Relaxed structures: Al2PN

The amount of Zn in Al2PN was varied, by putting it in place of one Al atom (site 2 of 4) in cells of 36 and 12 atoms. In each cell the atoms and the lattice relaxed.

Al2PN (Cm), relaxed in PBEsol (VASP):
{"group": "Cm", "cell": {"a": 6.063, "b": 10.367, "c": 5.58, "beta": 90.21}, "sites": [["Al", "2a", 0.2806, 0, 0.4631], ["Al", "2a", 0.4515, 0.5, 0.0353], ["Al", "4b", 0.0321, 0.3065, 0.9576], ["Al", "4b", 0.3526, 0.3564, 0.5401], ["N", "2a", 0.4781, 0.5, 0.3828], ["N", "4b", 0.3428, 0.3424, 0.882], ["P", "2a", 0.322, 0, 0.8846], ["P", "4b", 0.0064, 0.3265, 0.3775]]}

Zn substituting for Al (site 2 of 4) in Al2PN (Cm), 5.56% Zn, spin-polarized, relaxed in PBEsol (VASP):
36
Lattice="-5.1954 -3.0284 5.577 5.1954 -3.0284 5.577 0 6.0479 5.5723" pbc="T T T"
N -1.732 -1.133 2.132
P 1.637 -0.98 2.091
P 0.077 2.053 2.094
P 3.464 -2.083 4.911
N -3.373 -1.952 4.916
N -0.091 -1.952 4.916
P -1.732 0.939 4.937
N 1.824 1.07 4.916
N -0.099 4.085 4.918
Al 1.453 -0.815 5.33
Al 0.275 2.205 5.36
Al -1.732 -1.312 5.784
P 0.095 -4.008 7.668
N -1.732 -1.256 7.682
P 1.655 -0.975 7.671
N 3.464 1.871 7.705
P -3.534 2.058 7.708
P 0.07 2.058 7.708
Al 3.464 -2.329 8.162
Zn -1.732 0.671 8.174
Al -3.22 -1.892 8.586
Al -0.243 -1.892 8.586
Al 1.973 1.119 8.588
Al -0.251 4.151 8.591
N -0.092 -1.958 10.493
P -1.732 0.969 10.547
N 1.831 1.056 10.495
Al 0.279 -3.843 10.907
Al 1.457 -0.823 10.937
Al -3.755 2.216 10.897
Al 0.292 2.216 10.897
Al -1.732 -1.304 11.342
Al 3.464 1.72 11.344
Al -1.732 0.684 13.701
Al -0.241 -1.909 14.165
Al 1.983 1.123 14.168

Zn substituting for Al (site 2 of 4) in Al2PN (Cm), 16.7% Zn, relaxed in PBEsol (VASP):
12
Lattice="0 0.0231 5.4493 5.2652 3.0481 0.0128 -5.2652 3.0481 0.0128" pbc="T T T"
Al -1.755 4.766 0.207
P 0.096 2.069 2.116
N -1.755 4.838 2.089
P 1.66 5.118 2.129
Zn 3.51 3.755 2.385
Al -3.252 4.194 2.953
Al -0.258 4.194 2.953
N 1.852 1.116 4.832
N -0.097 4.165 4.845
P 3.51 4.077 4.889
Al -3.817 2.275 5.226
Al 0.307 2.275 5.226

Zn substituting for Al (site 2 of 4) in Al2PN (Cm), 16.7% Zn, relaxed in r2SCAN (VASP):
12
Lattice="0 0.0273 5.4696 5.2554 3.0481 0.0152 -5.2554 3.0481 0.0152" pbc="T T T"
Al -1.752 4.766 0.212
P 0.112 2.086 2.119
N -1.752 4.838 2.099
P 1.64 5.134 2.134
Zn 3.504 3.771 2.4
Al -3.244 4.197 2.969
Al -0.259 4.197 2.969
N 1.848 1.112 4.844
P 3.504 4.073 4.912
N -0.096 4.16 4.859
Al -3.804 2.269 5.258
Al 0.3 2.269 5.258
